Relaxed structures: AlGaPAs

In AlGaPAs, every As atom was replaced by N or Sb. Each began in the structure of AlGaPAs, and the atoms and the lattice relaxed within its symmetry.

AlGaPN (Pm), relaxed in PBEsol:
{"group": "Pm", "cell": {"a": 4.806, "b": 3.479, "c": 7.14, "beta": 90.26}, "sites": [["Al", "1b", 0.4566, 0.5, 0.9076], ["Al", "1b", 0.5551, 0.5, 0.334], ["Ga", "1a", 0.047, 0, 0.6611], ["Ga", "1a", 0.9618, 0, 0.0956], ["N", "1a", 0.256, 0, 0.901], ["N", "1b", 0.7363, 0.5, 0.0991], ["P", "1a", 0.2466, 0, 0.3625], ["P", "1b", 0.7407, 0.5, 0.6389]]}

AlGaPSb (Pm), held on the lattice of AlGaPAs, relaxed in PBEsol:
{"group": "Pm", "cell": {"a": 5.553, "b": 3.933, "c": 7.868, "beta": 90.0}, "sites": [["Al", "1b", 0.4705, 0.5, 0.3925], ["Al", "1b", 0.5313, 0.5, 0.8475], ["Ga", "1a", 0.0276, 0, 0.1509], ["Ga", "1a", 0.9736, 0, 0.6095], ["P", "1a", 0.251, 0, 0.3937], ["P", "1b", 0.754, 0.5, 0.6045], ["Sb", "1a", 0.246, 0, 0.8683], ["Sb", "1b", 0.7461, 0.5, 0.133]]}
